Trigonal AlPtS2 from first principles

AlPtS2 was derived from AlSnS2 (R-3m) by replacing Sn by Pt.

Method
Structure relaxed by r2SCAN in our DFT code. Relaxed separately: PBEsol (our DFT code).

Computing times, on virtual CPUs of a shared AMD EPYC server
Method | k-points | One run
r2SCAN (our DFT code) | 12×12×12 | 46 s on 1 CPU
r2SCAN (VASP) | 12×12×12 | not given
PBEsol (our DFT code) | 12×12×12 | 28 s on 1 CPU
SCAN (VASP) | 12×12×12 | not given
OFR2 (VASP) | 12×12×12 | not given
HSE06 (our DFT code) | 10×10×10 | 40 s on 6 CPUs
HISS (our DFT code) | 10×10×10 | 31 s on 6 CPUs
RPA@r2SCAN (VASP) | n/a | not given
One run is the wall time to compute the 4-atom cell from scratch, at fixed geometry with those k-points, plus any analysis of its bands, orbitals and charges, which differs between methods. The RPA's time for a cell covers about twenty starts of its program, on the primitive cell and several k-meshes, which count as one run.

A machine-learned potential finds that this structure, once disturbed, distorts and gains at least 22 meV per atom. The formation energy's elemental references include the S8 molecule. The plasma energy is the unscreened one, from the bands' slopes on the Fermi surface, which was sampled on a fine grid of its own, and not on the k-mesh. It is not the plasmon's energy, which is shifted by transitions between bands. Among metals that have been measured, Drude fits to optical data mostly come within 10% of such values for simple and noble metals. They are up to about 40% lower for transition metals and their compounds, and lower still for strongly correlated ones. The mean over directions is a root mean square, and can be far from the value in any one direction: here the values in the basal plane and along c differ by a factor of up to 1.7. Spin-orbit coupling can matter with Pt: in tests on metals with 5d elements, it lowered the plasma energy by 5% typically and 17% at most. The product ρλ of resistivity and mean free path follows from the Fermi surface alone, which was sampled on a fine grid of its own, and not on the k-mesh. It assumes one mean free path λ for all electrons, and gives neither ρ nor λ by itself. The smaller it is, the less resistivity a thin film's or wire's surfaces add. As a guide to real films it is rough: among metals that have been measured, fits to resistivity against thickness match it for some, and are larger for most, at times tenfold. The mean over directions is a harmonic one, and can be far from the value in any one direction: here the values in the basal plane and along c differ by a factor of up to 2.0. Spin-orbit coupling can matter with Pt: in tests on W and Pt, it raised ρλ by 10 to 25%.

Structure
The crystal is trigonal, R-3m (No. 166, hexagonal axes), with a = 3.391 Å, c = 21.520 Å. Its sites are Al 3a (0, 0, 0); S 6c (0, 0, 0.3948); Pt 3b (0, 0, 1/2).

Properties
Formation energy (eV/atom): r2SCAN gives −0.679, PBEsol gives −0.567
Volume per atom (Å³): r2SCAN gives 17.85, PBEsol gives 17.40
Drude plasma energy (mean over directions), in eV: r2SCAN gives 3.76, PBEsol gives 4.00
Resistivity times mean free path, ρλ (mean over directions), in 10⁻¹⁶ Ω m²: r2SCAN gives 18.3, PBEsol gives 15.8

It has no band gap in r2SCAN, and the states at the Fermi level are mainly Pt d and S p. It has none in HSE06 or HISS either.

Stability
At 0 K, PBEsol finds no imaginary vibration at the zone centre, though the machine-learned potential PET-OMAD-S finds it unstable, with imaginary vibration in a supercell of 64 atoms (down to 77i cm⁻¹). The RPA's numerical error is about 5 meV per atom in a crystal with a clear gap and 15 in one without, or at times three times that, so it doesn't resolve smaller differences. In RPA@r2SCAN (VASP), at the r2SCAN geometry, this crystal's formation energy from the elements is −0.731 eV/atom.